Cubic Ba2MgWS6 from first principles

Ba2MgWS6 was built from Ba2MgWO6 (Fm-3m) by replacing O by S.

VASP relaxed the cell in r2SCAN, with PBE PAW potentials (Mg, S, Ba_sv_GW, W_sv), a 520 eV cutoff, Gaussian smearing of 0.1 eV. That geometry also served for the hybrid HSE06 (VASP). A copy was also relaxed with PBEsol (Quantum ESPRESSO).

Computing times, on virtual CPUs of a shared Intel Xeon server
Method | k-points | One run
r2SCAN (VASP) | 7×7×7 | not given
r2SCAN (GPAW) | 7×7×7 | 14 min on 8 CPUs
PBEsol (Quantum ESPRESSO) | 7×7×7 | not given
TPSS (VASP) | 7×7×7 | not given
HSE06 (VASP) | 4×4×4 | not given
One run is the wall time to compute the 10-atom cell from scratch, at fixed geometry with those k-points, plus any analysis of its bands, orbitals and charges, which differs between methods.

A machine-learned potential finds that this structure, once disturbed, distorts and gains at least 18 meV per atom. Spin-orbit coupling is left out of the properties listed below, though the crystal holds W. The formation energy's elemental references include the S8 molecule. The density of states is a broadened average over interpolated bands, and can be 20% or more from the value at the Fermi level itself.

The crystal is cubic (Fm-3m). Its primitive cell in extended XYZ format, in Å:
10
Lattice="0 4.8793 4.8793 4.8793 0 4.8793 4.8793 4.8793 0" pbc="T T T"
S 4.879 4.879 7.387
S 4.879 2.372 4.879
S 2.372 4.879 4.879
S 4.879 4.879 2.372
S 4.879 7.387 4.879
S 7.387 4.879 4.879
Mg 4.879 4.879 4.879
Ba 7.319 7.319 7.319
Ba 2.44 2.44 2.44
W 0 0 0

Band gap (eV): r2SCAN gives 0.06, HSE06 gives 0.37, PBEsol gives 0.00
Formation energy (eV/atom): r2SCAN gives −1.474, PBEsol gives −1.295
Volume per atom (Å³): r2SCAN gives 23.23, PBEsol gives 22.53
Bulk modulus (GPa): PBEsol gives 68
Density of states at E_F (states/eV per atom): PBEsol gives 0.24
Shear modulus (GPa): PBEsol gives 26

At 0 K, PBEsol finds it unstable, with imaginary vibration at the zone centre (down to 88i cm⁻¹).